Relaxed structures: InGa3As2Sb2

Biaxial strain was applied to InGa3As2Sb2 in the (010) plane. Positive strain is tensile. Indices refer to the conventional cell of the ordered crystal (Amm2). On the tetragonal axes of the simpler crystal in which Ga and In aren't told apart, (010) is of the type {100}. The atoms and the rest of the lattice relaxed, so that the only stress is the imposed one.

InGa3As2Sb2 (Amm2), relaxed in r2SCAN (VASP):
{"group": "Amm2", "cell": {"a": 4.241, "b": 8.53, "c": 12.056}, "sites": [["As", "4d", 0, 0.2399, 0.129], ["Ga", "2a", 0, 0, 0.0082], ["Ga", "4e", 0.5, 0.2497, 0.2417], ["In", "2a", 0, 0, 0.5105], ["Sb", "2b", 0.5, 0, 0.3655], ["Sb", "2b", 0.5, 0, 0.8743]]}

InGa3As2Sb2 (Amm2), +1.5% biaxial strain in the (010) plane, relaxed in r2SCAN (VASP):
{"group": "Amm2", "cell": {"a": 4.303, "b": 8.464, "c": 12.23}, "sites": [["As", "4d", 0, 0.2405, 0.1296], ["Ga", "2a", 0, 0, 0.0081], ["Ga", "4e", 0.5, 0.2499, 0.7412], ["In", "2a", 0, 0, 0.5087], ["Sb", "2b", 0.5, 0, 0.3661], ["Sb", "2b", 0.5, 0, 0.8755]]}

InGa3As2Sb2 (Amm2), +1.5% biaxial strain in the (010) plane, relaxed in PBE (VASP):
{"group": "Amm2", "cell": {"a": 4.366, "b": 8.568, "c": 12.389}, "sites": [["As", "4d", 0, 0.2407, 0.1296], ["Ga", "2a", 0, 0, 0.0077], ["Ga", "4e", 0.5, 0.2499, 0.7413], ["In", "2a", 0, 0, 0.5085], ["Sb", "2b", 0.5, 0, 0.3665], ["Sb", "2b", 0.5, 0, 0.8756]]}

InGa3As2Sb2 (Amm2), +3% biaxial strain in the (010) plane, relaxed in r2SCAN (VASP):
{"group": "Amm2", "cell": {"a": 4.367, "b": 8.392, "c": 12.411}, "sites": [["As", "4d", 0, 0.2411, 0.1302], ["Ga", "2a", 0, 0, 0.0079], ["Ga", "4e", 0.5, 0.2496, 0.7406], ["In", "2a", 0, 0, 0.5068], ["Sb", "2b", 0.5, 0, 0.3669], ["Sb", "2b", 0.5, 0, 0.8767]]}

InGa3As2Sb2 (Amm2), +3% biaxial strain in the (010) plane, relaxed in PBE (VASP):
{"group": "Amm2", "cell": {"a": 4.431, "b": 8.5, "c": 12.572}, "sites": [["As", "4d", 0, 0.2411, 0.1302], ["Ga", "2a", 0, 0, 0.0074], ["Ga", "4e", 0.5, 0.2498, 0.7407], ["In", "2a", 0, 0, 0.5068], ["Sb", "2b", 0.5, 0, 0.3675], ["Sb", "2b", 0.5, 0, 0.8766]]}

InGa3As2Sb2 (Amm2), +4.5% biaxial strain in the (010) plane, relaxed in r2SCAN (VASP):
{"group": "Amm2", "cell": {"a": 4.43, "b": 8.34, "c": 12.591}, "sites": [["As", "4d", 0, 0.2416, 0.1305], ["Ga", "2a", 0, 0, 0.008], ["Ga", "4e", 0.5, 0.2493, 0.7403], ["In", "2a", 0, 0, 0.5055], ["Sb", "2b", 0.5, 0, 0.3674], ["Sb", "2b", 0.5, 0, 0.8775]]}

InGa3As2Sb2 (Amm2), +4.5% biaxial strain in the (010) plane, relaxed in PBE (VASP):
{"group": "Amm2", "cell": {"a": 4.495, "b": 8.44, "c": 12.755}, "sites": [["As", "4d", 0, 0.2416, 0.1306], ["Ga", "2a", 0, 0, 0.0073], ["Ga", "4e", 0.5, 0.2494, 0.7402], ["In", "2a", 0, 0, 0.5055], ["Sb", "2b", 0.5, 0, 0.3681], ["Sb", "2b", 0.5, 0, 0.8775]]}

InGa3As2Sb2 (Amm2), +4.5% biaxial strain in the (010) plane, other dimensions held, relaxed in r2SCAN (VASP):
{"group": "Amm2", "cell": {"a": 4.43, "b": 8.531, "c": 12.591}, "sites": [["As", "4d", 0, 0.2411, 0.1298], ["Ga", "2a", 0, 0, 0.0078], ["Ga", "4e", 0.5, 0.2497, 0.2411], ["In", "2a", 0, 0, 0.507], ["Sb", "2b", 0.5, 0, 0.3672], ["Sb", "2b", 0.5, 0, 0.8763]]}

InGa3As2Sb2 (Amm2), +4.5% biaxial strain in the (010) plane, other dimensions held, relaxed in PBE (VASP):
{"group": "Amm2", "cell": {"a": 4.495, "b": 8.642, "c": 12.755}, "sites": [["As", "4d", 0, 0.2414, 0.1297], ["Ga", "2a", 0, 0, 0.0077], ["Ga", "4e", 0.5, 0.2498, 0.2412], ["In", "2a", 0, 0, 0.5067], ["Sb", "2b", 0.5, 0, 0.3675], ["Sb", "2b", 0.5, 0, 0.8763]]}
